Relaxed structures: InBP2

In InBP2, one In atom in 8 (site 1 of 2) was replaced by Fe, Ga or Cd. All runs used one cell of 32 atoms, in which the atoms and the lattice relaxed.

InBP2 (P3m1), relaxed in HSE03:
{"group": "P3m1", "cell": {"a": 3.639, "c": 12.613}, "sites": [["B", "1a", 0, 0, 0.7758], ["B", "1c", "2/3", "1/3", 0.9831], ["In", "1a", 0, 0, 0.2344], ["In", "1c", "2/3", "1/3", 0.527], ["P", "1a", 0, 0, 0.4305], ["P", "1a", 0, 0, 0.9335], ["P", "1c", "2/3", "1/3", 0.1382], ["P", "1c", "2/3", "1/3", 0.7275]]}

InBP2 (P3m1), relaxed in HSE06:
{"group": "P3m1", "cell": {"a": 3.635, "c": 12.604}, "sites": [["B", "1b", "1/3", "2/3", 0.0168], ["B", "1c", "2/3", "1/3", 0.2243], ["In", "1b", "1/3", "2/3", 0.4731], ["In", "1c", "2/3", "1/3", 0.7655], ["P", "1b", "1/3", "2/3", 0.2727], ["P", "1b", "1/3", "2/3", 0.8616], ["P", "1c", "2/3", "1/3", 0.0664], ["P", "1c", "2/3", "1/3", 0.5695]]}

Fe substituting for In (site 1 of 2) in InBP2 (P3m1), 1 in 8, relaxed in r2SCAN (doubtful):
{"group": "P3m1", "cell": {"a": 7.064, "c": 12.681}, "sites": [["B", "1a", 0, 0, 0.7775], ["B", "1b", "1/3", "2/3", 0.9852], ["B", "3d", 0.3318, 0.1659, 0.9857], ["B", "3d", 0.5004, 0.0008, 0.7776], ["Fe", "1a", 0, 0, 0.2218], ["In", "1b", "1/3", "2/3", 0.5317], ["In", "3d", 0.3065, 0.1533, 0.5267], ["In", "3d", 0.5046, 0.0091, 0.2378], ["P", "1a", 0, 0, 0.3904], ["P", "1a", 0, 0, 0.9338], ["P", "1b", "1/3", "2/3", 0.1389], ["P", "1b", "1/3", "2/3", 0.7305], ["P", "3d", 0.2941, 0.147, 0.1395], ["P", "3d", 0.3321, 0.1661, 0.728], ["P", "3d", 0.5008, 0.0016, 0.9358], ["P", "3d", 0.502, 0.0039, 0.4323]]}

Fe substituting for In (site 1 of 2) in InBP2 (P3m1), 1 in 8, relaxed in HSE03:
{"group": "P3m1", "cell": {"a": 7.051, "c": 12.662}, "sites": [["B", "1a", 0, 0, 0.7774], ["B", "1b", "1/3", "2/3", 0.9839], ["B", "3d", 0.3318, 0.1659, 0.9852], ["B", "3d", 0.5002, 0.0004, 0.7775], ["Fe", "1a", 0, 0, 0.2247], ["In", "1b", "1/3", "2/3", 0.5316], ["In", "3d", 0.3107, 0.1554, 0.5278], ["In", "3d", 0.5049, 0.0098, 0.236], ["P", "1a", 0, 0, 0.3964], ["P", "1a", 0, 0, 0.9336], ["P", "1b", "1/3", "2/3", 0.1376], ["P", "1b", "1/3", "2/3", 0.7305], ["P", "3d", 0.2917, 0.1458, 0.139], ["P", "3d", 0.3316, 0.1658, 0.7287], ["P", "3d", 0.5004, 0.0008, 0.9358], ["P", "3d", 0.5019, 0.0038, 0.4314]]}

Fe substituting for In (site 1 of 2) in InBP2 (P3m1), 1 in 8, relaxed in HSE06:
{"group": "P3m1", "cell": {"a": 7.046, "c": 12.65}, "sites": [["B", "1a", 0, 0, 0.7774], ["B", "1b", "1/3", "2/3", 0.9839], ["B", "3d", 0.3318, 0.1659, 0.9851], ["B", "3d", 0.5002, 0.0005, 0.7776], ["Fe", "1a", 0, 0, 0.2253], ["In", "1b", "1/3", "2/3", 0.5315], ["In", "3d", 0.3119, 0.156, 0.5278], ["In", "3d", 0.5051, 0.0101, 0.2357], ["P", "1a", 0, 0, 0.3976], ["P", "1a", 0, 0, 0.9336], ["P", "1b", "1/3", "2/3", 0.1378], ["P", "1b", "1/3", "2/3", 0.7305], ["P", "3d", 0.2915, 0.1457, 0.1391], ["P", "3d", 0.3318, 0.1659, 0.7286], ["P", "3d", 0.5005, 0.001, 0.9357], ["P", "3d", 0.502, 0.004, 0.4312]]}

Ga substituting for In (site 1 of 2) in InBP2 (P3m1), 1 in 8, relaxed in r2SCAN:
{"group": "P3m1", "cell": {"a": 7.25, "c": 12.543}, "sites": [["B", "1a", 0, 0, 0.7769], ["B", "1b", "1/3", "2/3", 0.984], ["B", "3d", 0.0006, 0.5003, 0.7756], ["B", "3d", 0.3329, 0.1664, 0.9858], ["Ga", "1a", 0, 0, 0.2195], ["In", "1b", "1/3", "2/3", 0.5296], ["In", "3d", 0.0011, 0.5005, 0.238], ["In", "3d", 0.3186, 0.1593, 0.5235], ["P", "1a", 0, 0, 0.407], ["P", "1a", 0, 0, 0.9352], ["P", "1b", "1/3", "2/3", 0.1392], ["P", "1b", "1/3", "2/3", 0.7288], ["P", "3d", 0.3254, 0.1627, 0.1426], ["P", "3d", 0.3298, 0.1649, 0.7262], ["P", "3d", 0.5004, 0.0007, 0.9346], ["P", "3d", 0.5005, 0.001, 0.4336]]}

Ga substituting for In (site 1 of 2) in InBP2 (P3m1), 1 in 8, relaxed in PBEsol:
{"group": "P3m1", "cell": {"a": 7.159, "c": 12.523}, "sites": [["B", "1a", 0, 0, 0.7771], ["B", "1b", "1/3", "2/3", 0.9812], ["B", "3d", 0.0005, 0.5002, 0.7752], ["B", "3d", 0.3338, 0.1669, 0.983], ["Ga", "1a", 0, 0, 0.2183], ["In", "1b", "1/3", "2/3", 0.5326], ["In", "3d", 0.0011, 0.5006, 0.2389], ["In", "3d", 0.3153, 0.1576, 0.5272], ["P", "1a", 0, 0, 0.4048], ["P", "1a", 0, 0, 0.9351], ["P", "1b", "1/3", "2/3", 0.1368], ["P", "1b", "1/3", "2/3", 0.7313], ["P", "3d", 0.327, 0.1635, 0.1397], ["P", "3d", 0.3299, 0.165, 0.7291], ["P", "3d", 0.5005, 0.001, 0.934], ["P", "3d", 0.5012, 0.0024, 0.4339]]}

Ga substituting for In (site 1 of 2) in InBP2 (P3m1), 1 in 8, relaxed in HSE03:
{"group": "P3m1", "cell": {"a": 7.234, "c": 12.532}, "sites": [["B", "1a", 0, 0, 0.777], ["B", "1b", "1/3", "2/3", 0.9836], ["B", "3d", 0.0004, 0.5002, 0.7757], ["B", "3d", 0.3331, 0.1666, 0.9854], ["Ga", "1a", 0, 0, 0.2194], ["In", "1b", "1/3", "2/3", 0.5297], ["In", "3d", 0.0012, 0.5006, 0.2377], ["In", "3d", 0.3191, 0.1595, 0.5237], ["P", "1a", 0, 0, 0.4079], ["P", "1a", 0, 0, 0.9354], ["P", "1b", "1/3", "2/3", 0.139], ["P", "1b", "1/3", "2/3", 0.7292], ["P", "3d", 0.326, 0.163, 0.1421], ["P", "3d", 0.33, 0.165, 0.7266], ["P", "3d", 0.5004, 0.0007, 0.9347], ["P", "3d", 0.5005, 0.0009, 0.4337]]}

Ga substituting for In (site 1 of 2) in InBP2 (P3m1), 1 in 8, relaxed in HSE06:
{"group": "P3m1", "cell": {"a": 7.228, "c": 12.522}, "sites": [["B", "1a", 0, 0, 0.777], ["B", "1b", "1/3", "2/3", 0.9836], ["B", "3d", 0.0003, 0.5002, 0.7756], ["B", "3d", 0.3331, 0.1665, 0.9854], ["Ga", "1a", 0, 0, 0.2196], ["In", "1b", "1/3", "2/3", 0.5296], ["In", "3d", 0.0012, 0.5006, 0.2377], ["In", "3d", 0.3193, 0.1596, 0.5236], ["P", "1a", 0, 0, 0.4081], ["P", "1a", 0, 0, 0.9354], ["P", "1b", "1/3", "2/3", 0.1391], ["P", "1b", "1/3", "2/3", 0.7291], ["P", "3d", 0.3259, 0.163, 0.1423], ["P", "3d", 0.33, 0.165, 0.7265], ["P", "3d", 0.5004, 0.0007, 0.9347], ["P", "3d", 0.5004, 0.0008, 0.4337]]}

Cd substituting for In (site 1 of 2) in InBP2 (P3m1), 1 in 8, relaxed in r2SCAN:
{"group": "P3m1", "cell": {"a": 7.223, "c": 12.719}, "sites": [["B", "1a", 0, 0, 0.775], ["B", "1b", "1/3", "2/3", 0.9836], ["B", "3d", 0.3342, 0.1671, 0.9833], ["B", "3d", 0.5002, 0.0005, 0.7764], ["Cd", "1a", 0, 0, 0.25], ["In", "1b", "1/3", "2/3", 0.5254], ["In", "3d", 0.3385, 0.1693, 0.5292], ["In", "3d", 0.503, 0.0061, 0.2316], ["P", "1a", 0, 0, 0.4391], ["P", "1a", 0, 0, 0.9315], ["P", "1b", "1/3", "2/3", 0.1375], ["P", "1b", "1/3", "2/3", 0.7261], ["P", "3d", 0.0002, 0.5001, 0.9331], ["P", "3d", 0.3196, 0.1598, 0.136], ["P", "3d", 0.3356, 0.1678, 0.7276], ["P", "3d", 0.5003, 0.0007, 0.4268]]}

Cd substituting for In (site 1 of 2) in InBP2 (P3m1), 1 in 8, relaxed in PBEsol:
{"group": "P3m1", "cell": {"a": 7.131, "c": 12.7}, "sites": [["B", "1a", 0, 0, 0.774], ["B", "1b", "1/3", "2/3", 0.9815], ["B", "3d", 0.3333, 0.1666, 0.9808], ["B", "3d", 0.5003, 0.0005, 0.7764], ["Cd", "1a", 0, 0, 0.2544], ["In", "1b", "1/3", "2/3", 0.5283], ["In", "3d", 0.3424, 0.1712, 0.5322], ["In", "3d", 0.5042, 0.0084, 0.2307], ["P", "1a", 0, 0, 0.4418], ["P", "1a", 0, 0, 0.9304], ["P", "1b", "1/3", "2/3", 0.1354], ["P", "1b", "1/3", "2/3", 0.7285], ["P", "3d", 0.0003, 0.5001, 0.933], ["P", "3d", 0.0004, 0.5002, 0.4253], ["P", "3d", 0.3128, 0.1564, 0.1337], ["P", "3d", 0.3359, 0.168, 0.7298]]}

Cd substituting for In (site 1 of 2) in InBP2 (P3m1), 1 in 8, relaxed in HSE03:
{"group": "P3m1", "cell": {"a": 7.201, "c": 12.709}, "sites": [["B", "1a", 0, 0, 0.7749], ["B", "1b", "1/3", "2/3", 0.9829], ["B", "3d", 0.334, 0.167, 0.9824], ["B", "3d", 0.5002, 0.0004, 0.7765], ["Cd", "1a", 0, 0, 0.2512], ["In", "1b", "1/3", "2/3", 0.5256], ["In", "3d", 0.3395, 0.1697, 0.5298], ["In", "3d", 0.5033, 0.0066, 0.231], ["P", "1a", 0, 0, 0.4404], ["P", "1a", 0, 0, 0.9314], ["P", "1b", "1/3", "2/3", 0.137], ["P", "1b", "1/3", "2/3", 0.7267], ["P", "3d", 0.0002, 0.5001, 0.9332], ["P", "3d", 0.3182, 0.1591, 0.1353], ["P", "3d", 0.3357, 0.1678, 0.7284], ["P", "3d", 0.5004, 0.0007, 0.4266]]}

Cd substituting for In (site 1 of 2) in InBP2 (P3m1), 1 in 8, relaxed in HSE06:
{"group": "P3m1", "cell": {"a": 7.196, "c": 12.697}, "sites": [["B", "1a", 0, 0, 0.7748], ["B", "1b", "1/3", "2/3", 0.9829], ["B", "3d", 0.334, 0.167, 0.9824], ["B", "3d", 0.5002, 0.0003, 0.7764], ["Cd", "1a", 0, 0, 0.251], ["In", "1b", "1/3", "2/3", 0.5255], ["In", "3d", 0.3393, 0.1697, 0.5298], ["In", "3d", 0.5032, 0.0064, 0.2312], ["P", "1a", 0, 0, 0.4403], ["P", "1a", 0, 0, 0.9315], ["P", "1b", "1/3", "2/3", 0.1371], ["P", "1b", "1/3", "2/3", 0.7266], ["P", "3d", 0.0002, 0.5001, 0.9332], ["P", "3d", 0.3186, 0.1593, 0.1354], ["P", "3d", 0.3356, 0.1678, 0.7283], ["P", "3d", 0.5004, 0.0007, 0.4267]]}
